Monoclinic Hf2Zr6SiCN4 from first principles

Hf2Zr6SiCN4 was built from HfNb3CN2 (Imm2; itself made from Nb4N3 by substitution) by replacing Nb by Zr, then replacing 50% of the C by Si in an ordered pattern.

VASP relaxed the cell in r2SCAN, with PBE PAW potentials (C, N, Si, Zr_sv, Hf_pv), a 520 eV cutoff, Gaussian smearing of 0.1 eV. A copy was also relaxed with PBEsol (VASP).

Computing times, on virtual CPUs of a shared Intel Xeon server
Method | k-points | One run
r2SCAN (VASP) | 7×7×5 | 3 min on 16 CPUs
PBEsol (VASP) | 7×7×5 | 2.3 min on 8 CPUs
mBEEF (VASP) | 7×7×5 | 4.4 min on 12 CPUs
One run is the wall time to compute the 14-atom cell from scratch, at fixed geometry with those k-points, plus any analysis of its bands, orbitals and charges, which differs between methods.

The formation energy's elemental references include diamond-cubic C. The density of states is a broadened average over interpolated bands, and can be 20% or more from the value at the Fermi level itself. The k-mesh alone can make changes of about 3% in the density of states, so its trend here is hardly resolved.

Property | Method and value
Formation energy (eV/atom) | r2SCAN gives −1.276, PBEsol gives −1.251
Volume per atom (Å³) | r2SCAN gives 15.12, PBEsol gives 14.79
Density of states within 0.4 eV of E_F (states/eV per atom) | r2SCAN gives 0.50, PBEsol gives 0.52

It has no band gap in r2SCAN, and the states at the Fermi level are mainly Zr d.

At 0 K, the machine-learned potential PET-MAD-S 1.6 finds no imaginary vibration at the zone centre.

The crystal is monoclinic (C2). Its primitive cell in POSCAR format:
Hf2Zr6SiCN4
1.0
-2.3472 2.3484 4.7488
2.3472 -2.3484 4.7488
4.7452 4.7476 0
Si C N Zr Hf
1 1 4 6 2
Direct
0.5002 0.0002 0.25
0.9976 0.4976 0.75
0.9999 0.4999 0.25
0.4984 0.9984 0.75
0.0032 0.0036 0.9942
0.5036 0.5032 0.5058
0.233 0.733 0.25
0.7461 0.2461 0.75
0.7825 0.7578 0.985
0.2578 0.2825 0.515
0.7672 0.2672 0.25
0.2519 0.7519 0.75
0.2186 0.24 0.9817
0.74 0.7186 0.5183